Crystal record: TiTaAg3Al3 (Pmm2)

This crystal was modelled from TiTaCu3Al3 (Pmm2; itself made from TiTaAl6 by substitution) by replacing Cu by Ag.

How was it computed?
PBEsol: plane-wave DFT, gave the structure
r2SCAN: meta-GGA DFT, relaxed for itself

Computing times, on virtual CPUs of a shared Intel Xeon (Granite Rapids) server
Method | k-points | One run
PBEsol | 10×10×5 | 85 s on 2 CPUs
r2SCAN | 10×10×5 | 2.4 min on 2 CPUs
One run is the wall time to compute the 8-atom cell from scratch, at fixed geometry with those k-points, plus any analysis of its bands, orbitals and charges, which differs between methods.

The cell's proportions changed by 43% as it relaxed. The density of states is a broadened average over interpolated bands, and can be 20% or more from the value at the Fermi level itself.

Where are the atoms?
The crystal is orthorhombic (Pmm2). Its primitive cell in JSON:
{"lattice_angstrom": [[0.0, 4.5248, 0.0], [0.0, 0.0, 4.5292], [6.3176, 0.0, 0.0]], "species": ["Al", "Al", "Al", "Ti", "Ag", "Ag", "Ag", "Ta"], "fractional": [[0.0, 0.5, 0.2501], [0.5, 0.0, 0.7551], [0.5, 0.0, 0.2457], [0.5, 0.5, 0.5065], [0.5, 0.5, 0.0108], [0.0, 0.0, 0.4905], [0.0, 0.5, 0.7448], [0.0, 0.0, 0.9964]]}

What is known of its stability?
In PBEsol it is unstable against its elements.

What does the calculation predict?
Property | Method and value
Formation energy (eV/atom) | PBEsol gives 0.044, r2SCAN gives 0.091
Volume per atom (Å³) | PBEsol gives 16.18, r2SCAN gives 16.47
Density of states at E_F (states/eV per atom) | PBEsol gives 0.68, r2SCAN gives 0.62

It has no band gap in PBEsol, and the states at the Fermi level are mainly Ti d and Ta d. The machine-learned potential MACE-MPA-0 has no result, as it relaxes the crystal to another structure. The force field EAM has no result, as it relaxes the parent to another structure.